Crystal record: CsRb2KAu2Bi2 (Pm)

CsRb2KAu2Bi2 was modelled from CsK3Au2As2 (Pm) by replacing As by Bi, then replacing 66.7% of the K by Rb in an ordered pattern.

How was it computed?
r2SCAN: meta-GGA DFT (our DFT code), gave the structure
HSE06: hybrid DFT (our DFT code), at the r2SCAN geometry
PBEsol: plane-wave DFT (our DFT code), relaxed for itself
MACE-MPA-0+D3(BJ): machine-learned potential, relaxed for itself

Computing times, on virtual CPUs of a shared AMD EPYC server
Method | k-points | One run
r2SCAN (our DFT code) | 4×4×4 | 1.8 min on 1 CPU
PBEsol (our DFT code) | 4×4×4 | 64 s on 1 CPU
r2SCAN+D3(BJ)-ATM (our DFT code) | 4×4×4 | 61 s on 1 CPU
mBEEF (VASP) | 4×4×4 | not given
HSE06 (our DFT code) | 3×2×2 | 69 s on 1 CPU
MACE-MPA-0+D3(BJ) | n/a | under 1 s on 1 CPU
One run is the wall time to compute the 8-atom cell from scratch, at fixed geometry with those k-points, plus any analysis of its bands, orbitals and charges, which differs between methods.

Spin-orbit coupling is left out of the properties listed below, though the crystal holds Bi.

What does the calculation predict?
Band gap (eV): r2SCAN gives 1.00, HSE06 gives 1.20, PBEsol gives 0.76
Formation energy (eV/atom): r2SCAN gives −0.526, PBEsol gives −0.391, MACE-MPA-0+D3(BJ) gives −0.387
Volume per atom (Å³): r2SCAN gives 39.95, PBEsol gives 38.27, MACE-MPA-0+D3(BJ) gives 37.92
Bulk modulus (GPa): PBEsol gives 14, MACE-MPA-0+D3(BJ) gives 19
Harmonic-mean electron mass (m_e): r2SCAN gives 0.274, PBEsol gives 0.244
Shear modulus (GPa): PBEsol gives 6, MACE-MPA-0+D3(BJ) gives 7

In r2SCAN the gap is direct; the valence edge is mainly Bi p.

What is known of its stability?
At 0 K, r2SCAN finds a vibration that is very soft or unstable.

Where are the atoms?
Monoclinic, Pm (No. 6), with a = 6.513 Å, b = 7.141 Å, c = 7.330 Å, β = 110.4°
Rb 1a (0.646, 0, 0.277), 1b (0.962, 1/2, 0.698)
K 1b (0.306, 1/2, 0.375)
Bi 1a (0.249, 0, 0.543), 1b (0.705, 1/2, 0.107)
Cs 1a (0.996, 0, 0.960)
Au 2c (0.474, 0.255, 0.820)